Relaxed structures: GaAl5P6

Biaxial strain was applied to GaAl5P6 in the (100) plane. Positive strain is tensile. The atoms and the rest of the lattice relaxed, so that the only stress is the imposed one.

GaAl5P6 (Cm), relaxed in PBEsol (VASP):
{"group": "Cm", "cell": {"a": 16.84, "b": 3.866, "c": 7.731, "beta": 103.27}, "sites": [["Al", "2a", 0.1667, 0.5, 0.3339], ["Al", "2a", 0.1669, 0.5, 0.8329], ["Al", "2a", 0.3333, 0, 0.1667], ["Al", "2a", 0.4997, 0.5, 0.5], ["Al", "2a", 0.5, 0.5, 0.9999], ["Ga", "2a", 0.3334, 0, 0.6667], ["P", "2a", 0.0831, 0.5, 0.5418], ["P", "2a", 0.0835, 0.5, 0.0415], ["P", "2a", 0.2501, 0, 0.3755], ["P", "2a", 0.2502, 0, 0.8746], ["P", "2a", 0.4164, 0.5, 0.7083], ["P", "2a", 0.4166, 0.5, 0.2082]]}

GaAl5P6 (Cm), +1% biaxial strain in the (100) plane, relaxed in PBEsol (VASP):
{"group": "Cm", "cell": {"a": 16.686, "b": 3.905, "c": 7.808, "beta": 103.53}, "sites": [["Al", "2a", 0.0002, 0, 0.5], ["Al", "2a", 0.1667, 0.5, 0.8333], ["Al", "2a", 0.3331, 0, 0.1671], ["Al", "2a", 0.3333, 0, 0.6661], ["Al", "2a", 0.5, 0.5, 0.0001], ["Ga", "2a", 0.1666, 0.5, 0.3332], ["P", "2a", 0.0834, 0, 0.7918], ["P", "2a", 0.0835, 0, 0.2917], ["P", "2a", 0.2499, 0.5, 0.1254], ["P", "2a", 0.25, 0.5, 0.6245], ["P", "2a", 0.4165, 0, 0.9585], ["P", "2a", 0.4169, 0, 0.4582]]}

GaAl5P6 (Cm), +2% biaxial strain in the (100) plane, relaxed in PBEsol (VASP):
{"group": "Cm", "cell": {"a": 16.527, "b": 3.943, "c": 7.886, "beta": 103.8}, "sites": [["Al", "2a", 0.0002, 0, 0.5001], ["Al", "2a", 0.1667, 0.5, 0.8334], ["Al", "2a", 0.3332, 0, 0.1672], ["Al", "2a", 0.3333, 0, 0.6661], ["Al", "2a", 0.4999, 0.5, 0], ["Ga", "2a", 0.1666, 0.5, 0.3332], ["P", "2a", 0.0833, 0, 0.2916], ["P", "2a", 0.0834, 0, 0.7918], ["P", "2a", 0.25, 0.5, 0.1255], ["P", "2a", 0.25, 0.5, 0.6245], ["P", "2a", 0.4164, 0, 0.9585], ["P", "2a", 0.4169, 0, 0.4582]]}

GaAl5P6 (Cm), +3% biaxial strain in the (100) plane, relaxed in PBEsol (VASP):
{"group": "Cm", "cell": {"a": 16.364, "b": 3.982, "c": 7.963, "beta": 104.08}, "sites": [["Al", "2a", 0.0002, 0, 0.5001], ["Al", "2a", 0.1667, 0.5, 0.8334], ["Al", "2a", 0.3332, 0, 0.1672], ["Al", "2a", 0.3334, 0, 0.6661], ["Al", "2a", 0.4999, 0.5, 0.9999], ["Ga", "2a", 0.1666, 0.5, 0.3332], ["P", "2a", 0.0832, 0, 0.2915], ["P", "2a", 0.0834, 0, 0.7918], ["P", "2a", 0.2501, 0.5, 0.1256], ["P", "2a", 0.2501, 0.5, 0.6245], ["P", "2a", 0.4164, 0, 0.9584], ["P", "2a", 0.4169, 0, 0.4583]]}

GaAl5P6 (Cm), +3% biaxial strain in the (100) plane, other dimensions held, relaxed in PBEsol (VASP):
{"group": "Cm", "cell": {"a": 16.868, "b": 3.982, "c": 7.963, "beta": 103.65}, "sites": [["Al", "2a", 0.0002, 0, 0.5001], ["Al", "2a", 0.1666, 0.5, 0.8333], ["Al", "2a", 0.3332, 0, 0.1671], ["Al", "2a", 0.3333, 0, 0.6662], ["Al", "2a", 0.5, 0.5, 0], ["Ga", "2a", 0.1666, 0.5, 0.3333], ["P", "2a", 0.0833, 0, 0.2916], ["P", "2a", 0.0833, 0, 0.7918], ["P", "2a", 0.25, 0.5, 0.1253], ["P", "2a", 0.25, 0.5, 0.6247], ["P", "2a", 0.4165, 0, 0.9585], ["P", "2a", 0.4169, 0, 0.4582]]}
